Relaxed structures: Ta3CN2

The C and N atoms of Ta3CN2 were arranged in different patterns on the sites that they share. All patterns used one cell of 12 atoms with 6 of these sites, and the atoms and the lattice relaxed.

Ta3CN2 (P-3m1), relaxed in PBEsol (VASP):
{"group": "P-3m1", "cell": {"a": 2.952, "c": 17.365}, "sites": [["C", "2d", "1/3", "2/3", 0.0838], ["N", "2d", "1/3", "2/3", 0.4168], ["N", "2d", "1/3", "2/3", 0.7493], ["Ta", "1a", 0, 0, 0], ["Ta", "1b", 0, 0, 0.5], ["Ta", "2c", 0, 0, 0.1651], ["Ta", "2c", 0, 0, 0.3325]]}

Ta3CN2 (P63/mmc), relaxed in PBEsol (VASP):
{"group": "P6_3/mmc", "cell": {"a": 2.951, "c": 17.367}, "sites": [["C", "2c", "1/3", "2/3", 0.25], ["N", "4f", "1/3", "2/3", 0.5825], ["Ta", "2a", 0, 0, 0], ["Ta", "4e", 0, 0, 0.1675]]}

Ta3CN2 (P-6m2), relaxed in PBEsol (VASP):
{"group": "P-6m2", "cell": {"a": 2.952, "c": 17.36}, "sites": [["C", "2i", "2/3", "1/3", 0.1665], ["N", "1c", "1/3", "2/3", 0], ["N", "1f", "2/3", "1/3", 0.5], ["N", "2h", "1/3", "2/3", 0.3342], ["Ta", "2g", 0, 0, 0.0837], ["Ta", "2g", 0, 0, 0.2486], ["Ta", "2g", 0, 0, 0.4162]]}
